Relaxed structures: K4OBr2

In K4OBr2, a fraction x of the K atoms was replaced by Na. Every composition used one cell of 7 atoms with 4 of these sites, and the atoms and the lattice relaxed.

K4OBr2 (I4/mmm), relaxed in PBEsol (VASP):
{"group": "I4/mmm", "cell": {"a": 5.129, "c": 16.388}, "sites": [["Br", "4e", 0, 0, 0.3562], ["K", "4c", 0, 0.5, 0], ["K", "4e", 0, 0, 0.1548], ["O", "2a", 0, 0, 0]]}

K4OBr2 (I4/mmm), relaxed in WC (GPAW):
{"group": "I4/mmm", "cell": {"a": 5.135, "c": 16.411}, "sites": [["Br", "4e", 0, 0, 0.3563], ["K", "4c", 0, 0.5, 0], ["K", "4e", 0, 0, 0.1543], ["O", "2a", 0, 0, 0]]}

K4OBr2 (I4/mmm), relaxed in LDA (CP2K):
{"group": "I4/mmm", "cell": {"a": 5.0, "c": 15.984}, "sites": [["Br", "4e", 0, 0, 0.3572], ["K", "4c", 0, 0.5, 0], ["K", "4e", 0, 0, 0.1556], ["O", "2a", 0, 0, 0]]}

K2Na2OBr2 (I4/mmm), unstable to distortion according to a learned potential, relaxed in PBEsol (VASP):
{"group": "I4/mmm", "cell": {"a": 5.187, "c": 14.419}, "sites": [["Br", "4e", 0, 0, 0.3481], ["K", "4c", 0, 0.5, 0], ["Na", "4e", 0, 0, 0.1531], ["O", "2a", 0, 0, 0]]}

K2Na2OBr2 (I4/mmm), unstable to distortion according to a learned potential, relaxed in WC (GPAW):
{"group": "I4/mmm", "cell": {"a": 5.183, "c": 14.471}, "sites": [["Br", "4e", 0, 0, 0.3481], ["K", "4c", 0, 0.5, 0], ["Na", "4e", 0, 0, 0.1529], ["O", "2a", 0, 0, 0]]}

K2Na2OBr2 (I4/mmm), unstable to distortion according to a learned potential, relaxed in LDA (CP2K):
{"group": "I4/mmm", "cell": {"a": 5.027, "c": 14.197}, "sites": [["Br", "4e", 0, 0, 0.3487], ["K", "4c", 0, 0.5, 0], ["Na", "4e", 0, 0, 0.1535], ["O", "2a", 0, 0, 0]]}

Na4OBr2 (I4/mmm), relaxed in PBEsol (VASP):
{"group": "I4/mmm", "cell": {"a": 4.495, "c": 14.849}, "sites": [["Br", "4e", 0, 0, 0.3493], ["Na", "4c", 0, 0.5, 0], ["Na", "4e", 0, 0, 0.1527], ["O", "2a", 0, 0, 0]]}

Na4OBr2 (I4/mmm), relaxed in WC (GPAW):
{"group": "I4/mmm", "cell": {"a": 4.508, "c": 14.886}, "sites": [["Br", "4e", 0, 0, 0.3493], ["Na", "4c", 0, 0.5, 0], ["Na", "4e", 0, 0, 0.1527], ["O", "2a", 0, 0, 0]]}

Na4OBr2 (I4/mmm), relaxed in LDA (CP2K):
{"group": "I4/mmm", "cell": {"a": 4.395, "c": 14.634}, "sites": [["Br", "4e", 0, 0, 0.3483], ["Na", "4c", 0, 0.5, 0], ["Na", "4e", 0, 0, 0.1533], ["O", "2a", 0, 0, 0]]}
